Relaxed structures: Bi3SbO7

In Bi3SbO7, every Sb atom was replaced by P, As or Ta. Each began in the structure of Bi3SbO7, and the atoms and the lattice relaxed within its symmetry.

Bi3SbO7 (P-1), relaxed in PBE (VASP):
{"group": "P-1", "cell": {"a": 6.706, "b": 7.048, "c": 7.713, "alpha": 73.73, "beta": 89.48, "gamma": 76.75}, "sites": [["Bi", "2i", 0.2603, 0.54, 0.3677], ["Bi", "2i", 0.2653, 0.4948, 0.8766], ["Bi", "2i", 0.4855, 0.0076, 0.2554], ["O", "2i", 0.0949, 0.9277, 0.2685], ["O", "2i", 0.1077, 0.6989, 0.6158], ["O", "2i", 0.1092, 0.6987, 0.0377], ["O", "2i", 0.2758, 0.0584, 0.5209], ["O", "2i", 0.2762, 0.0532, 0.946], ["O", "2i", 0.4658, 0.373, 0.1802], ["O", "2i", 0.4679, 0.3421, 0.6402], ["Sb", "1a", 0, 0, 0], ["Sb", "1b", 0, 0, 0.5]]}

Bi3PO7 (P-1), held on the lattice of Bi3SbO7, relaxed in PBE (VASP):
{"group": "P-1", "cell": {"a": 6.706, "b": 7.048, "c": 7.713, "alpha": 73.73, "beta": 89.48, "gamma": 76.75}, "sites": [["Bi", "2i", 0.2194, 0.648, 0.3311], ["Bi", "2i", 0.2829, 0.4974, 0.8793], ["Bi", "2i", 0.4037, 0.0082, 0.7105], ["O", "2i", 0.1002, 0.9761, 0.2299], ["O", "2i", 0.1234, 0.7501, 0.0318], ["O", "2i", 0.1294, 0.1709, 0.5036], ["O", "2i", 0.2092, 0.8127, 0.5859], ["O", "2i", 0.2165, 0.0808, 0.9168], ["O", "2i", 0.4585, 0.357, 0.1445], ["O", "2i", 0.469, 0.3265, 0.6983], ["P", "1a", 0, 0, 0], ["P", "1b", 0, 0, 0.5]]}
